CdMnSe2 (Cm)

The starting structure is that of CdMnTe2 (R3m), with Te replaced by Se.

Method
VASP relaxed the cell in PBEsol, with PBE PAW potentials (Mn_pv, Se, Cd), a 500 eV cutoff, Gaussian smearing of 0.02 eV. That geometry also served for the hybrid PBE0 (our DFT code) and r2SCAN (our DFT code). A copy was also relaxed with the machine-learned potential PET-OMat-S.

Computing times, on virtual CPUs of a shared Intel Xeon (Granite Rapids) server
Method | k-points | One run
PBEsol (VASP) | 4×6×4 | not given
r2SCAN (our DFT code) | 4×6×4 | 3.1 min on 2 CPUs
PBE0 (our DFT code) | 2×3×2 | 2.6 min on 4 CPUs
PET-OMat-S | n/a | under 1 s on 1 CPU
One run is the wall time to compute the 8-atom cell from scratch, at fixed geometry with those k-points, plus any analysis of its bands, orbitals and charges, which differs between methods.

The relaxed crystal lies within 0.1 Å of the higher symmetry R3m. In a test of crystals so near a higher symmetry, about one in twenty had stopped over 1 meV per atom short of its minimum. The formation energy's elemental references include antiferromagnetic fcc Mn. Bulk CdMnSe2 was computed with one antiparallel order, which can lower its symmetry. At its relaxed geometry under PBEsol, the parallel order ends about 140 meV per magnetic atom higher, and no other order was tried. A review of the runs doubts the band gap from PBEsol (VASP), as a threshold in the analysis may have set a very small gap to zero, or decided whether a gap counts as direct.

Structure
The crystal is monoclinic (Cm). Its 8-atom cell in POSCAR format:
CdMnSe2
1.0
-2.3698 0 -6.7783
0 4.2103 0
7.239 0 0.0028
Mn Se Cd
2 4 2
Direct
0.9975 0.5 0.4942
0.4975 0 0.4942
0.131 0 0.3918
0.1183 0.5 0.8582
0.631 0.5 0.3918
0.6183 0 0.8582
0.0033 0 0.0057
0.5033 0.5 0.0057

Mn has 4 Se at 2.49 to 2.52 Å; Cd has 4 Se at 2.61 to 2.64 Å.

Stability
At 0 K, PET-OMat-S finds no imaginary vibration in a supercell of 16 atoms.

Properties
Band gap (eV): PBEsol gives 0.83, PBE0 gives 2.85, r2SCAN gives 1.53
Formation energy (eV/atom): PBEsol gives −0.412, PET-OMat-S gives −0.510
Volume per atom (Å³): PBEsol gives 25.82, PET-OMat-S gives 27.76
Bulk modulus (GPa): PET-OMat-S gives 46
Harmonic-mean electron mass (m_e): PBEsol gives 0.154, r2SCAN gives 0.185

In PBEsol the gap is direct; the valence edge is mainly Mn d and Se p; the conduction edge is mainly Se s and Cd s.